Computed properties of Zr3MoV2Si3 (Amm2)

This crystal was derived from Zr3MoRu2Si3 (Amm2; itself made from ZrRuSi by substitution) by replacing Ru by V.

r2SCAN: meta-GGA DFT (VASP), gave the structure
PBEsol: plane-wave DFT (VASP), relaxed for itself
PET-OMat-S: machine-learned potential, relaxed for itself

Computing times, on virtual CPUs of a shared Intel Xeon server
Method | k-points | One run
r2SCAN (VASP) | 10×6×6 | 4.1 min on 16 CPUs
PBEsol (VASP) | 10×6×6 | 3.2 min on 8 CPUs
rSCAN (VASP) | 10×6×6 | 8.2 min on 6 CPUs
PET-OMat-S | n/a | under 1 s on 1 CPU
One run is the wall time to compute the 9-atom cell from scratch, at fixed geometry with those k-points, plus any analysis of its bands, orbitals and charges, which differs between methods.

r2SCAN tends to overstate a metal's moments. The spins were started parallel, and another order may lie lower.

The crystal is orthorhombic (Amm2). Its primitive cell in JSON:
{"lattice_angstrom": [[0.0, 0.0, -3.5501], [3.5034, 6.0564, 0.0], [3.5034, -6.0564, 0.0]], "species": ["Si", "Si", "Si", "Zr", "Zr", "Zr", "Mo", "V", "V"], "fractional": [[0.5, 0.9983, 0.9983], [0.0, 0.6683, 0.334], [0.0, 0.334, 0.6683], [0.5, 0.4032, 0.0039], [0.5, 0.5967, 0.5967], [0.5, 0.0039, 0.4032], [0.0, 0.2504, 0.2504], [0.0, 0.9998, 0.7454], [0.0, 0.7454, 0.9998]]}

Property | Method and value
Formation energy (eV/atom) | r2SCAN gives −0.732, PBEsol gives −0.701, PET-OMat-S gives −0.667
Spin moment per atom (μB) | r2SCAN gives 0.44, PBEsol gives 0.29
Volume per atom (Å³) | r2SCAN gives 16.74, PBEsol gives 16.21, PET-OMat-S gives 16.64
Bulk modulus (GPa) | PET-OMat-S gives 155

It has no band gap in r2SCAN, and the states at the Fermi level are mainly V d and Zr d.

At 0 K, PET-OMat-S finds no imaginary vibration in a supercell of 72 atoms.